Relaxed structures: Hg4Te3Se

One point defect at a time was put into Hg4Te3Se: Se vacancy; Se-on-Te antisite; Se-on-Hg antisite. The perfect cell has 32 atoms. Its lattice was held, and the atoms relaxed.

A neutral Se vacancy in Hg4Te3Se (P-43m), 32-atom cell, relaxed in PBEsol (VASP):
31
Lattice="-6.4263 -6.4263 6.4263 6.4263 -6.4263 6.4263 6.4263 6.4263 6.4263" pbc="T T T"
Hg 0.258 0.242 0.407
Hg 2.989 -0.039 3.477
Se 4.782 -1.606 4.829
Te 1.442 -4.858 4.976
Hg 3.274 -3.168 6.345
Hg -0.062 -0.062 6.291
Hg 6.135 -0.065 6.623
Te 4.469 1.762 7.872
Te 1.586 -1.627 8.04
Te -1.767 -4.952 8.073
Te 7.869 -1.769 8.065
Te 4.66 -4.866 8.159
Te 7.996 4.656 8.179
Hg 9.15 0.315 9.318
Hg 0.258 -3.627 9.391
Hg -0.062 -9.51 9.695
Hg 2.989 -6.696 9.672
Hg 3.322 -0.039 9.672
Hg 6.135 3.01 9.698
Hg 6.348 -3.427 9.913
Se 4.782 -8.049 11.24
Te 1.586 -11.259 11.26
Hg -1.232 -1.709 11.342
Se 4.801 -1.621 11.254
Te 1.57 -4.973 11.404
Te 8.161 -4.675 11.595
Hg 3.274 -9.565 12.801
Hg 3.266 -3.149 12.782
Hg 6.348 -0.28 13.061
Te 8.161 -1.962 14.308
Te 4.804 -4.841 14.474

A neutral Se-on-Te antisite in Hg4Te3Se (P-43m), 32-atom cell, relaxed in PBEsol (VASP):
{"group": "I-42m", "cell": {"a": 12.853, "c": 12.853}, "sites": [["Hg", "8i", 0.1232, 0.1232, 0.3834], ["Hg", "8i", 0.1304, 0.1304, 0.8804], ["Hg", "16j", 0.1281, 0.3703, 0.1225], ["Se", "2b", 0, 0, 0.5], ["Se", "8i", 0.2479, 0.2479, 0.5005], ["Te", "2a", 0, 0, 0], ["Te", "4c", 0, 0.5, 0], ["Te", "16j", 0.0003, 0.2481, 0.7485]]}

A neutral Se-on-Hg antisite in Hg4Te3Se (P-43m), 32-atom cell, relaxed in PBEsol (VASP):
{"group": "R3m", "cell": {"a": 18.176, "c": 11.131}, "sites": [["Hg", "9b", 0.0003, 0.5002, 0.9831], ["Hg", "9b", 0.0924, 0.1849, 0.666], ["Hg", "9b", 0.147, 0.0735, 0.3467], ["Hg", "18c", 0.088, 0.4089, 0.6757], ["Se", "3a", 0, 0, 0.2384], ["Se", "3a", 0, 0, 0.9186], ["Se", "9b", 0.1689, 0.3379, 0.5695], ["Te", "9b", 0.0871, 0.1741, 0.9169], ["Te", "9b", 0.1613, 0.0807, 0.5954], ["Te", "18c", 0.0883, 0.4151, 0.9259]]}
